Relaxed structures: V3W

In V3W, every V atom was replaced by Ti or Ta. Each began in the structure of V3W, and the atoms and the lattice relaxed within its symmetry.

V3W (Cmcm), relaxed in MS-B86bl (VASP):
{"group": "Cmcm", "cell": {"a": 6.07, "b": 8.562, "c": 4.289}, "sites": [["V", "4c", 0, 0.1217, 0.75], ["V", "8g", 0.2489, 0.1243, 0.25], ["W", "4c", 0, 0.3727, 0.25]]}

V3W (Cmcm), relaxed in r2SCAN+rVV10 (our DFT code):
{"group": "Cmcm", "cell": {"a": 6.036, "b": 8.523, "c": 4.282}, "sites": [["V", "4c", 0, 0.1215, 0.75], ["V", "8g", 0.2482, 0.1246, 0.25], ["W", "4c", 0, 0.3726, 0.25]]}

V3W (Cmcm), relaxed in HSE06 (our DFT code):
{"group": "Cmcm", "cell": {"a": 6.088, "b": 8.191, "c": 4.408}, "sites": [["V", "4c", 0, 0.1186, 0.75], ["V", "8g", 0.2489, 0.1241, 0.25], ["W", "4c", 0, 0.3724, 0.25]]}

Ti3W (Cmcm), relaxed in HSE06 (our DFT code) (doubtful: it relaxed to a cell whose proportions differ from the given one's by over 8%):
{"group": "Cmcm", "cell": {"a": 7.344, "b": 8.271, "c": 4.371}, "sites": [["Ti", "4c", 0, 0.1074, 0.75], ["Ti", "8g", 0.2163, 0.3823, 0.75], ["W", "4c", 0, 0.3385, 0.25]]}

Ta3W (Cmcm), relaxed in r2SCAN (our DFT code):
{"group": "Cmcm", "cell": {"a": 6.539, "b": 9.22, "c": 4.618}, "sites": [["Ta", "4c", 0, 0.1208, 0.75], ["Ta", "8g", 0.2441, 0.3749, 0.75], ["W", "4c", 0, 0.3728, 0.25]]}

Ta3W (Cmcm), relaxed in PBEsol (our DFT code):
{"group": "Cmcm", "cell": {"a": 6.491, "b": 9.162, "c": 4.588}, "sites": [["Ta", "4c", 0, 0.1222, 0.75], ["Ta", "8g", 0.2452, 0.3749, 0.75], ["W", "4c", 0, 0.3734, 0.25]]}

Ta3W (Cmcm), relaxed in MS-B86bl (VASP):
{"group": "Cmcm", "cell": {"a": 6.507, "b": 9.175, "c": 4.599}, "sites": [["Ta", "4c", 0, 0.1221, 0.75], ["Ta", "8g", 0.2451, 0.3749, 0.75], ["W", "4c", 0, 0.3734, 0.25]]}

Ta3W (Cmcm), relaxed in r2SCAN+rVV10 (our DFT code):
{"group": "Cmcm", "cell": {"a": 6.517, "b": 9.191, "c": 4.604}, "sites": [["Ta", "4c", 0, 0.121, 0.75], ["Ta", "8g", 0.2444, 0.3749, 0.75], ["W", "4c", 0, 0.3729, 0.25]]}

Ta3W (Cmcm), relaxed in HSE06 (our DFT code):
{"group": "Cmcm", "cell": {"a": 6.551, "b": 9.249, "c": 4.606}, "sites": [["Ta", "4c", 0, 0.1183, 0.75], ["Ta", "8g", 0.2426, 0.3749, 0.75], ["W", "4c", 0, 0.3726, 0.25]]}

Ta3W (Cmcm), held on the lattice of V3W, relaxed in r2SCAN (our DFT code):
{"group": "Cmcm", "cell": {"a": 6.051, "b": 8.546, "c": 4.295}, "sites": [["Ta", "4c", 0, 0.1242, 0.75], ["Ta", "8g", 0.2476, 0.3748, 0.75], ["W", "4c", 0, 0.3747, 0.25]]}

Ta3W (Cmcm), held on the lattice of V3W, relaxed in PBEsol (our DFT code):
{"group": "Cmcm", "cell": {"a": 6.011, "b": 8.501, "c": 4.259}, "sites": [["Ta", "4c", 0, 0.1247, 0.75], ["Ta", "8g", 0.2481, 0.3747, 0.75], ["W", "4c", 0, 0.3751, 0.25]]}

Ta3W (Cmcm), held on the lattice of V3W, relaxed in r2SCAN+rVV10 (our DFT code):
{"group": "Cmcm", "cell": {"a": 6.035, "b": 8.523, "c": 4.283}, "sites": [["Ta", "4c", 0, 0.1243, 0.75], ["Ta", "8g", 0.2478, 0.3748, 0.75], ["W", "4c", 0, 0.3748, 0.25]]}

Ta3W (Cmcm), held on the lattice of V3W, relaxed in HSE06 (our DFT code):
{"group": "Cmcm", "cell": {"a": 6.09, "b": 8.197, "c": 4.404}, "sites": [["Ta", "4c", 0, 0.1235, 0.75], ["Ta", "8g", 0.2468, 0.3748, 0.75], ["W", "4c", 0, 0.3742, 0.25]]}
